Relaxed structures: TiMoS2Se2

Superlattices of TiMoS2Se2 and TiMoS2Te2 were built with (0001) interfaces. Each has n planes of Se and then n of Te, and n was varied. Each stands free: its atoms and lattice relaxed, so the two kinds of layer share one in-plane lattice. The two pure crystals are given unstrained, in the same structure.

TiMoS2Se2 (P3m1), relaxed in r2SCAN+rVV10 (our DFT code):
{"group": "P3m1", "cell": {"a": 3.318, "c": 12.581}, "sites": [["Mo", "1c", "2/3", "1/3", 0.754], ["S", "1a", 0, 0, 0.8726], ["S", "1c", "2/3", "1/3", 0.3722], ["Se", "1a", 0, 0, 0.6216], ["Se", "1c", "2/3", "1/3", 0.1228], ["Ti", "1a", 0, 0, 0.2568]]}

TiMoS2Se2 (P3m1), relaxed in LDA (SIESTA):
{"group": "P3m1", "cell": {"a": 3.271, "c": 12.113}, "sites": [["Mo", "1c", "2/3", "1/3", 0.7556], ["S", "1a", 0, 0, 0.8786], ["S", "1c", "2/3", "1/3", 0.3766], ["Se", "1a", 0, 0, 0.6154], ["Se", "1c", "2/3", "1/3", 0.1163], ["Ti", "1a", 0, 0, 0.2575]]}

TiMoS2TeSe (P3m1), 1 + 1 superlattice, relaxed in rVV10 (our DFT code):
{"group": "P3m1", "cell": {"a": 3.429, "c": 12.748}, "sites": [["Mo", "1c", "2/3", "1/3", 0.7665], ["S", "1a", 0, 0, 0.8804], ["S", "1c", "2/3", "1/3", 0.3658], ["Se", "1c", "2/3", "1/3", 0.1195], ["Te", "1a", 0, 0, 0.6152], ["Ti", "1a", 0, 0, 0.2525]]}

TiMoS2TeSe (P3m1), 1 + 1 superlattice, relaxed in LDA (SIESTA):
{"group": "P3m1", "cell": {"a": 3.338, "c": 12.284}, "sites": [["Mo", "1c", "2/3", "1/3", 0.7671], ["S", "1a", 0, 0, 0.8837], ["S", "1c", "2/3", "1/3", 0.3697], ["Se", "1c", "2/3", "1/3", 0.1162], ["Te", "1a", 0, 0, 0.6103], ["Ti", "1a", 0, 0, 0.253]]}

TiMoS2TeSe (P3m1), 2 + 2 superlattice, relaxed in r2SCAN+rVV10 (our DFT code):
{"group": "P3m1", "cell": {"a": 3.372, "c": 25.756}, "sites": [["Mo", "1c", "2/3", "1/3", 0.3781], ["Mo", "1c", "2/3", "1/3", 0.8786], ["S", "1a", 0, 0, 0.4345], ["S", "1a", 0, 0, 0.936], ["S", "1c", "2/3", "1/3", 0.179], ["S", "1c", "2/3", "1/3", 0.6922], ["Se", "1a", 0, 0, 0.8146], ["Se", "1c", "2/3", "1/3", 0.0582], ["Te", "1a", 0, 0, 0.3047], ["Te", "1c", "2/3", "1/3", 0.5621], ["Ti", "1a", 0, 0, 0.1229], ["Ti", "1a", 0, 0, 0.6392]]}

TiMoS2TeSe (P3m1), 2 + 2 superlattice, relaxed in rVV10 (our DFT code):
{"group": "P3m1", "cell": {"a": 3.416, "c": 25.756}, "sites": [["Mo", "1c", "2/3", "1/3", 0.378], ["Mo", "1c", "2/3", "1/3", 0.8791], ["S", "1a", 0, 0, 0.435], ["S", "1a", 0, 0, 0.9371], ["S", "1c", "2/3", "1/3", 0.1793], ["S", "1c", "2/3", "1/3", 0.6934], ["Se", "1a", 0, 0, 0.8137], ["Se", "1c", "2/3", "1/3", 0.057], ["Te", "1a", 0, 0, 0.3031], ["Te", "1c", "2/3", "1/3", 0.5612], ["Ti", "1a", 0, 0, 0.123], ["Ti", "1a", 0, 0, 0.6401]]}

TiMoS2TeSe (P3m1), 2 + 2 superlattice, relaxed in LDA (SIESTA):
{"group": "P3m1", "cell": {"a": 3.321, "c": 24.858}, "sites": [["Mo", "1c", "2/3", "1/3", 0.3778], ["Mo", "1c", "2/3", "1/3", 0.8805], ["S", "1a", 0, 0, 0.436], ["S", "1a", 0, 0, 0.9398], ["S", "1c", "2/3", "1/3", 0.1813], ["S", "1c", "2/3", "1/3", 0.695], ["Se", "1a", 0, 0, 0.8128], ["Se", "1c", "2/3", "1/3", 0.0555], ["Te", "1a", 0, 0, 0.3001], ["Te", "1c", "2/3", "1/3", 0.5583], ["Ti", "1a", 0, 0, 0.1233], ["Ti", "1a", 0, 0, 0.6396]]}

TiMoS2Te2 (P3m1), relaxed in r2SCAN+rVV10 (our DFT code):
{"group": "P3m1", "cell": {"a": 3.439, "c": 13.131}, "sites": [["Mo", "1c", "2/3", "1/3", 0.7596], ["S", "1a", 0, 0, 0.8686], ["S", "1c", "2/3", "1/3", 0.3692], ["Te", "1a", 0, 0, 0.6177], ["Te", "1c", "2/3", "1/3", 0.1183], ["Ti", "1a", 0, 0, 0.2666]]}

TiMoS2Te2 (P3m1), relaxed in rVV10 (our DFT code):
{"group": "P3m1", "cell": {"a": 3.482, "c": 13.144}, "sites": [["Mo", "1c", "2/3", "1/3", 0.7599], ["S", "1a", 0, 0, 0.87], ["S", "1c", "2/3", "1/3", 0.3707], ["Te", "1a", 0, 0, 0.6151], ["Te", "1c", "2/3", "1/3", 0.1164], ["Ti", "1a", 0, 0, 0.2679]]}

TiMoS2Te2 (P3m1), relaxed in LDA (SIESTA):
{"group": "P3m1", "cell": {"a": 3.376, "c": 12.722}, "sites": [["Mo", "1c", "2/3", "1/3", 0.7608], ["S", "1a", 0, 0, 0.8732], ["S", "1c", "2/3", "1/3", 0.3748], ["Te", "1a", 0, 0, 0.6111], ["Te", "1c", "2/3", "1/3", 0.112], ["Ti", "1a", 0, 0, 0.268]]}
